Relaxed structures: TiVMoN3

Hydrostatic pressure was applied to TiVMoN3. The atoms and the lattice relaxed at each pressure.

TiVMoN3 (P3m1), at 1.5 GPa, relaxed in PBE (VASP):
{"group": "P3m1", "cell": {"a": 2.945, "c": 7.536}, "sites": [["Mo", "1c", "2/3", "1/3", 0.6658], ["N", "1a", 0, 0, 0.4871], ["N", "1b", "1/3", "2/3", 0.8488], ["N", "1c", "2/3", "1/3", 0.1631], ["Ti", "1b", "1/3", "2/3", 0.3205], ["V", "1a", 0, 0, 0.0148]]}

TiVMoN3 (P3m1), at 3 GPa, relaxed in PBE (VASP):
{"group": "P3m1", "cell": {"a": 2.941, "c": 7.524}, "sites": [["Mo", "1c", "2/3", "1/3", 0.6658], ["N", "1a", 0, 0, 0.487], ["N", "1b", "1/3", "2/3", 0.8489], ["N", "1c", "2/3", "1/3", 0.1631], ["Ti", "1b", "1/3", "2/3", 0.3205], ["V", "1a", 0, 0, 0.0147]]}

TiVMoN3 (P3m1), at 4.5 GPa, relaxed in PBE (VASP):
{"group": "P3m1", "cell": {"a": 2.936, "c": 7.512}, "sites": [["Mo", "1c", "2/3", "1/3", 0.6658], ["N", "1a", 0, 0, 0.487], ["N", "1b", "1/3", "2/3", 0.849], ["N", "1c", "2/3", "1/3", 0.1631], ["Ti", "1b", "1/3", "2/3", 0.3205], ["V", "1a", 0, 0, 0.0147]]}

TiVMoN3 (P3m1), at 6 GPa, relaxed in PBE (VASP):
{"group": "P3m1", "cell": {"a": 2.931, "c": 7.502}, "sites": [["Mo", "1c", "2/3", "1/3", 0.6658], ["N", "1a", 0, 0, 0.4869], ["N", "1b", "1/3", "2/3", 0.8491], ["N", "1c", "2/3", "1/3", 0.1631], ["Ti", "1b", "1/3", "2/3", 0.3205], ["V", "1a", 0, 0, 0.0146]]}
